Computed properties of ScRuPtSn (I-4m2)

The starting structure is a calculated one from the Alexandria database (agm005181451).

Our DFT code relaxed the cell in r2SCAN, with our DFT code's soft PAW datasets, plane waves to 500 eV, Gaussian smearing of 0.1 eV. A copy was also relaxed with the hybrid HSE06 (our DFT code).

Computing times, on virtual CPUs of a shared AMD EPYC server
Method | k-points | One run
r2SCAN (our DFT code) | 12×12×12 | 84 s on 1 CPU
OFR2 (VASP) | 12×12×12 | not given
r2SCAN+rVV10 (VASP) | 12×12×12 | not given
HSE06 (our DFT code) | 10×10×10 | 46 s on 8 CPUs
PBEsol+DMFT (w2dynamics) | 14×14×14 | not given
One run is the wall time to compute the 4-atom cell from scratch, at fixed geometry with those k-points, plus any analysis of its bands, orbitals and charges, which differs between methods. DMFT's k-points and times are for primitive cells, which can have fewer atoms, and one run covers its bands and all the iterations of its loop.

The plasma energy is the unscreened one, from the bands' slopes on the Fermi surface, which was sampled on a fine grid of its own, and not on the k-mesh. It is not the plasmon's energy, which is shifted by transitions between bands. Among metals that have been measured, Drude fits to optical data mostly come within 10% of such values for simple and noble metals. They are up to about 40% lower for transition metals and their compounds, and lower still for strongly correlated ones. The mean over directions is a root mean square, and can be far from the value in any one direction: here the values in the basal plane and along c differ by a factor of up to 3.4. Spin-orbit coupling can matter with Pt: in tests on metals with 5d elements, it lowered the plasma energy by 5% typically and 17% at most. The resistivity is only the part that phonons cause in a perfect, ordered crystal, by the Boltzmann equation with harmonic phonons and no thermal expansion. In tests, half of 74 compounds measured 1.1 to 2 times r2SCAN's value, or 1.2 to 2.1 times PBEsol's, in part from their defects. A quarter measured more, carbides often several times as much, and a few about a third less than was computed. Spin-orbit coupling is left out, and can matter with Pt: in tests with Ta, W, Re, Ir and Pt, leaving it out put the resistivity 4 to 36% low. The mean over directions is the inverse of the mean conductivity, and is near a polycrystal's value. HSE06 tends to make a metal's bands too wide and its moments too large, so a GGA is often nearer to measurement.

Tetragonal, I-4m2 (No. 119), with a = 4.317 Å, c = 7.192 Å
Sc 2a (0, 0, 0)
Ru 2d (1/2, 0, 1/4)
Sn 2b (0, 0, 1/2)
Pt 2c (0, 1/2, 1/4)

Property | r2SCAN | HSE06
Formation energy (eV/atom) | −0.767 | −0.904
Volume per atom (Å³) | 16.76 | 16.62
Resistivity from phonons at 300 K (mean over directions), in μΩ cm | 11.9 | n/a
Drude plasma energy (mean over directions), in eV | 4.97 | n/a

It has no band gap in r2SCAN. It has none in HSE06 either. Dynamical mean-field theory (PBEsol+DMFT in w2dynamics; U = 4.7 eV and J = 0.62 eV on Ru d) describes the paramagnet at 600 K. Such results depend on U and J. The paramagnet is a Fermi liquid. It has a mass enhancement of 1.1 and no large unscreened d moment.

At 0 K, r2SCAN finds no imaginary vibration in a supercell of 256 atoms.